Computed properties of Ca2La4Co3Ni (Cm)

Ca2La4Co3Ni was modelled from CaLa2Ni2 (Cmmm) by replacing 75% of the Ni by Co in an ordered pattern.

Method
r2SCAN: meta-GGA DFT, gave the structure
PBEsol: plane-wave DFT, relaxed for itself
MACE-MPA-0: machine-learned potential, relaxed for itself

Computing times, on virtual CPUs of a shared AMD EPYC server
Method | k-points | One run
r2SCAN | 6×6×4 | 3.4 min on 1 CPU
PBEsol | 6×6×4 | 98 s on 1 CPU
MACE-MPA-0 | n/a | under 1 s on 1 CPU
One run is the wall time to compute the 10-atom cell from scratch, at fixed geometry with those k-points, plus any analysis of its bands, orbitals and charges, which differs between methods.

The properties listed below are for a state with no moment on Co or Ni. The density of states is a broadened average over interpolated bands, and can be 20% or more from the value at the Fermi level itself.

Structure
The crystal is monoclinic (Cm). Its primitive cell in extended XYZ format, in Å:
10
Lattice="-3.913 0.0027 3.915 3.913 -0.0027 3.915 1.9511 8.7119 0" pbc="T T T"
Ca -1.96 8.654 3.915
Ca 0.001 0.007 3.915
Co -0.01 3.671 3.915
Co 1.899 5.032 3.915
Co -1.912 5.082 3.915
Ni 3.915 3.688 3.915
La -0.006 5.958 1.954
La -0.006 5.958 5.876
La 1.961 2.756 1.951
La 1.961 2.756 5.879

Stability
At 0 K, r2SCAN finds no imaginary vibration at the zone centre. In r2SCAN it is unstable against its elements.

Properties
Property | Method and value
Formation energy (eV/atom) | r2SCAN gives 0.034, PBEsol gives −0.069, MACE-MPA-0 gives −0.100
Volume per atom (Å³) | r2SCAN gives 26.70, PBEsol gives 24.66, MACE-MPA-0 gives 26.62
Bulk modulus (GPa) | PBEsol gives 37, MACE-MPA-0 gives 31
Density of states within 0.4 eV of E_F (states/eV per atom) | r2SCAN gives 1.03, PBEsol gives 1.02
Shear modulus (GPa) | PBEsol gives 14, MACE-MPA-0 gives 13
Debye temperature from elasticity (K) | PBEsol gives 180, MACE-MPA-0 gives 173

It has no band gap in r2SCAN, and the states at the Fermi level are mainly Co d and La d.